Li4VCr3O8 (C2)

The starting structure is Materials Project mp-776618.

VASP relaxed the atoms and the lattice in PBE+U, with PBE PAW potentials (Li_sv, O, V_pv, Cr_pv), a 520 eV cutoff, Gaussian smearing of 0.05 eV, U = 3.25 eV on V d, U = 3.7 eV on Cr d and 5×5×5 k-points along the computed cell's own vectors. r2SCAN was run once at that geometry, with no U, from the same starting spins. Its potential for Cr has the 3p shell in the core. The spins are collinear and spin–orbit coupling is left out, so no moment has an orbital part. An atom's moment is the part within a sphere round it, so the atoms' moments needn't add up to the cell's. In a test, such moments on V to Ni lay typically 0.2 to 0.4 μB from measured ordered moments. In a test, a search of spin orders like the one below ended with antiparallel spins for three in four known antiferromagnets, and with parallel ones for seven in eight ferromagnets.

Computing times, on virtual CPUs of a shared server
Method | k-points | Work | Runs | Total CPU time
PBE+U (VASP) | 5×5×5 | 1 cell of 16 atoms, relaxed | 8 | 74 min
r2SCAN (VASP) | 5×5×5 | 1 cell of 16 atoms, fixed geometry | 1 | 22 min
A total includes any relaxation, mostly from another method's geometry, and further runs for band edges, spin states, other properties or references, whose cells and meshes can differ.

The relaxed crystal lies within 0.1 Å of the higher symmetry C2/m. In a test of crystals so near a higher symmetry, about one in twenty had stopped over 1 meV per atom short of its minimum. The PBE+U formation energy is against the pure elements, each relaxed by the same method but with no U on V or Cr. It includes the fitted corrections of Wang et al. (2021) that the Materials Project uses: −0.687 eV for each O, −1.700 eV for each V and −1.999 eV for each Cr. In a test on known compounds, such values lay typically 0.05 eV per atom from measured enthalpies, and over 0.18 in one case of ten. It doesn't show whether the crystal is stable against other compounds.

Property | Method and value
Net spin moment of the 16-atom cell | PBE+U gives 1.00 μB, r2SCAN gives 1.00 μB
Formation energy | PBE+U gives −2.426 eV/atom
Volume | PBE+U gives 9.24 Å³ per atom

In PBE+U the state given has antiparallel spins that don't cancel, and a gap at the computed k-points. Its spins started with sizes of 3 μB on V and 4 μB on Cr. The crystal was first relaxed from a start with parallel spins, and two other patterns of signs were then tried at that geometry. The lower lay 22 meV per atom of Cr or V below the first state, so it was relaxed in its turn and is the one given. The first had parallel spins, with a net moment of 11.00 μB for this cell. An order that wasn't tried may lie lower. The relaxation kept the symmetry of the atoms and their starting spins. Any distortions of under 0.02 Å were then averaged out. The crystal started in the space group C2/m and ended in C2. That change may belong to this one state at 0 K, and need not be seen in a sample.

The crystal is monoclinic (C2). Its 16-atom cell in fractional coordinates:
a, b, c = 5.948, 5.948, 5.132 Å; α, β, γ = 106.6°, 106.6°, 59.63°
Li 0.7495 0.7525 0.5036
Li 0.2475 0.2505 0.4964
Li 0.0016 0.4983 0.9994
Li 0.5017 0.9984 0.0006
O 0.3845 0.3879 0.2575
O 0.6121 0.6155 0.7425
O 0.8849 0.8885 0.2572
O 0.1115 0.1151 0.7428
O 0.1333 0.637 0.7542
O 0.8694 0.3589 0.2452
O 0.363 0.8667 0.2458
O 0.6411 0.1306 0.7548
V 0.5018 0.4982 0
Cr 0.0023 0.9977 0
Cr 0.2468 0.7532 0.5
Cr 0.749 0.251 0.5

Spin moments in μB, in the same order of atoms:
PBE+U: 0.00 0.00 0.00 0.00 0.00 0.00 −0.01 −0.01 0.00 −0.01 0.00 −0.01 −1.86 2.90 −2.90 2.91
r2SCAN: 0.00 0.00 0.00 0.00 0.00 0.00 0.00 0.00 −0.01 0.01 −0.01 0.01 −1.78 2.82 −2.82 2.82